RhNi3Pt (Cm)

RhNi3Pt was built from RhNi4 (I4/m) by replacing 25% of the Ni by Pt in an ordered pattern.

Method
VASP relaxed the cell in r2SCAN, with PBE PAW potentials (Ni, Rh_pv, Pt), a 450 eV cutoff, Gaussian smearing of 0.1 eV. A copy was also relaxed with PBEsol (VASP) and the machine-learned potential MACE-MPA-0.

Computing times, on virtual CPUs of a shared Intel Xeon server
Method | k-points | One run
r2SCAN (VASP) | 13×13×13 | not given
PBEsol (VASP) | 13×13×13 | not given
MACE-MPA-0 | n/a | under 1 s on 1 CPU
PBEsol+DMFT (w2dynamics) | 10×10×10 | 22 min on 16 CPUs
One run is the wall time to compute the 5-atom cell from scratch, at fixed geometry with those k-points, plus any analysis of its bands, orbitals and charges, which differs between methods. DMFT's k-points and times are for primitive cells, which can have fewer atoms, and one run covers its bands and all the iterations of its loop.

r2SCAN tends to overstate a metal's moments. Bulk RhNi3Pt was computed with parallel spins. At its relaxed geometry under PBEsol, one antiparallel start ends within 15 meV per magnetic atom, so the true order is left open. That test may not hold for r2SCAN, which finds much larger moments.

Structure
The crystal is monoclinic (Cm). Its primitive cell in extended XYZ format, in Å:
5
Lattice="-2.8575 2.8933 1.8335 2.8575 -2.8933 1.8335 2.9177 2.9534 -1.8335" pbc="T T T"
Pt 2.339 1.159 0
Ni 0.567 1.755 1.834
Ni 1.205 3.533 0
Ni 1.749 -0.58 1.834
Rh 2.832 -2.853 1.834

Properties
Property | Method and value
Formation energy (eV/atom) | r2SCAN gives −0.053, PBEsol gives −0.019, MACE-MPA-0 gives −0.026
Spin moment per atom (μB) | r2SCAN gives 0.75, PBEsol gives 0.56
Volume per atom (Å³) | r2SCAN gives 12.38, PBEsol gives 12.08, MACE-MPA-0 gives 12.72
Bulk modulus (GPa) | MACE-MPA-0 gives 218

It has no band gap in r2SCAN, and the states at the Fermi level are mainly Ni d. Dynamical mean-field theory (PBEsol+DMFT in w2dynamics; U = 8.5 eV and J = 0.93 eV on Ni d; U = 4.5 eV and J = 0.67 eV on Rh d) describes the paramagnet at 600 K. Such results depend on U and J. The paramagnet is a Fermi liquid. It has a mass enhancement of 1.7 and no large unscreened d moment.

Stability
At 0 K, MACE-MPA-0 finds no imaginary vibration in a supercell of 40 atoms. Its r2SCAN energy of mixing from RhNi4 and RhPt4 in the I4/m structure is −48 meV/atom.